Relaxed structures: Pt3Ni4Cu

In Pt3Ni4Cu at 15 GPa, every Ni atom was replaced by Mn or Pd. Each began in the structure of Pt3Ni4Cu, and the atoms and the lattice relaxed at 15 GPa within its symmetry.

Pt3Ni4Cu (I4/mmm), at 15 GPa, spin-polarized, relaxed in HSE06 (our DFT code) (doubtful):
{"group": "I4/mmm", "cell": {"a": 3.72, "c": 14.225}, "sites": [["Cu", "2b", 0, 0, 0.5], ["Ni", "8g", 0, 0.5, 0.1226], ["Pt", "2a", 0, 0, 0], ["Pt", "4e", 0, 0, 0.2499]]}

Pt3Mn4Cu (I4/mmm), at 15 GPa, spin-polarized, relaxed in PBEsol (VASP):
{"group": "I4/mmm", "cell": {"a": 3.653, "c": 14.58}, "sites": [["Cu", "2b", 0, 0, 0.5], ["Mn", "8g", 0, 0.5, 0.1231], ["Pt", "2a", 0, 0, 0], ["Pt", "4e", 0, 0, 0.2492]]}

Pt3Mn4Cu (I4/mmm), at 15 GPa, spin-polarized, relaxed in rVV10 (our DFT code):
{"group": "I4/mmm", "cell": {"a": 3.727, "c": 14.838}, "sites": [["Cu", "2b", 0, 0, 0.5], ["Mn", "8g", 0, 0.5, 0.1229], ["Pt", "2a", 0, 0, 0], ["Pt", "4e", 0, 0, 0.2486]]}

Pt3Pd4Cu (I4/mmm), at 15 GPa, relaxed in PBEsol (VASP):
{"group": "I4/mmm", "cell": {"a": 3.785, "c": 15.137}, "sites": [["Cu", "2b", 0, 0, 0.5], ["Pd", "8g", 0, 0.5, 0.121], ["Pt", "2a", 0, 0, 0], ["Pt", "4e", 0, 0, 0.2483]]}

Pt3Pd4Cu (I4/mmm), at 15 GPa, relaxed in rVV10 (our DFT code):
{"group": "I4/mmm", "cell": {"a": 3.867, "c": 15.448}, "sites": [["Cu", "2b", 0, 0, 0.5], ["Pd", "8g", 0, 0.5, 0.1208], ["Pt", "2a", 0, 0, 0], ["Pt", "4e", 0, 0, 0.2484]]}

Pt3Pd4Cu (I4/mmm), at 15 GPa, relaxed in r2SCAN (our DFT code):
{"group": "I4/mmm", "cell": {"a": 3.809, "c": 15.22}, "sites": [["Cu", "2b", 0, 0, 0.5], ["Pd", "8g", 0, 0.5, 0.1206], ["Pt", "2a", 0, 0, 0], ["Pt", "4e", 0, 0, 0.2481]]}

Pt3Pd4Cu (I4/mmm), at 15 GPa, relaxed in HSE06 (our DFT code):
{"group": "I4/mmm", "cell": {"a": 3.82, "c": 15.079}, "sites": [["Cu", "2b", 0, 0, 0.5], ["Pd", "8g", 0, 0.5, 0.1202], ["Pt", "2a", 0, 0, 0], ["Pt", "4e", 0, 0, 0.2468]]}
